Magnetic moments of VAu4Cd (P21)

The starting structure is that of MnCu4In (Cmc21), with Mn replaced by V, Cu replaced by Au, and In replaced by Cd.

VASP relaxed the atoms and the lattice in PBE, with PBE PAW potentials (V_pv, Cd, Au), a 520 eV cutoff, Gaussian smearing of 0.1 eV and 5×3×3 k-points along the computed cell's own vectors. The spins are collinear and spin–orbit coupling is left out, so no moment has an orbital part. An atom's moment is the part within a sphere round it, so the atoms' moments needn't add up to the cell's. In a test, such moments on V to Ni lay typically 0.2 to 0.4 μB from measured ordered moments. In a test, a search of spin orders like the one below ended with antiparallel spins for three in four known antiferromagnets, and with parallel ones for seven in eight ferromagnets.

Computing times, on virtual CPUs of a shared Intel Xeon server
Method | k-points | Work | Runs | Total CPU time
PBE (VASP) | 5×3×3 | 1 cell of 24 atoms, relaxed | 48 | 49 h
A total includes any relaxation, mostly from another method's geometry, and further runs for band edges, spin states, other properties or references, whose cells and meshes can differ.

A machine-learned potential finds that the relaxed structure, once disturbed, distorts and gains about 31 meV per atom or more. The PBE formation energy is against the pure elements, each relaxed by the same method, and has no fitted corrections. In a test on known compounds, such values lay typically 0.05 eV per atom from measured enthalpies, and over 0.18 in one case of ten. It doesn't show whether the crystal is stable against other compounds.

The crystal is monoclinic (P21). Its 24-atom cell in POSCAR format:
VAu4Cd
1.0
-3.9661 6.0636 0
0 0 -8.0028
-6.9642 -3.222 0
V Cd Au
4 4 16
Direct
0.09 0.365 0.7632
0.41 0.865 0.7368
0.59 0.365 0.2632
0.91 0.865 0.2368
0.9347 0.0446 0.6088
0.5653 0.5446 0.8912
0.4347 0.0446 0.1088
0.0653 0.5446 0.3912
0.2596 0.3664 0.0859
0.4299 0.2053 0.7597
0.7638 0.2284 0.9402
0.2404 0.8664 0.4141
0.0701 0.7053 0.7403
0.7362 0.7284 0.5598
0.3968 0.5364 0.5665
0.1032 0.0364 0.9335
0.7596 0.3664 0.5859
0.9299 0.2053 0.2597
0.2638 0.2284 0.4402
0.7404 0.8664 0.9141
0.5701 0.7053 0.2403
0.2362 0.7284 0.0598
0.8968 0.5364 0.0665
0.6032 0.0364 0.4335

Spin moments in μB, in the same order of atoms:
PBE: 2.27 −2.27 −2.27 2.27 0.00 0.00 0.00 0.00 0.00 −0.01 0.00 0.00 0.01 0.00 0.00 0.00 0.00 0.01 0.00 0.00 −0.01 0.00 0.00 0.00

Net spin moment of the 24-atom cell: PBE gives 0.00 μB
Formation energy: PBE gives 0.007 eV/atom
Volume: PBE gives 18.34 Å³ per atom

In PBE the state given has antiparallel spins that cancel, and no gap or one of under 0.1 eV. Its spins started with sizes of 2.5 μB on V. The cell was doubled to hold this order. The crystal was first relaxed from a start with parallel spins, and two other patterns of signs were then tried at that geometry. The lower lay 13 meV per atom of V below the first state, so it was relaxed in its turn and is the one given. The first had parallel spins, with a net moment of 12.25 μB for this cell. An order that wasn't tried may lie lower. The relaxation kept the symmetry of the atoms and their starting spins. Any distortions of under 0.02 Å were then averaged out. The crystal started in the space group Cmc21 and ended in P21. That change may belong to this one state at 0 K, and need not be seen in a sample.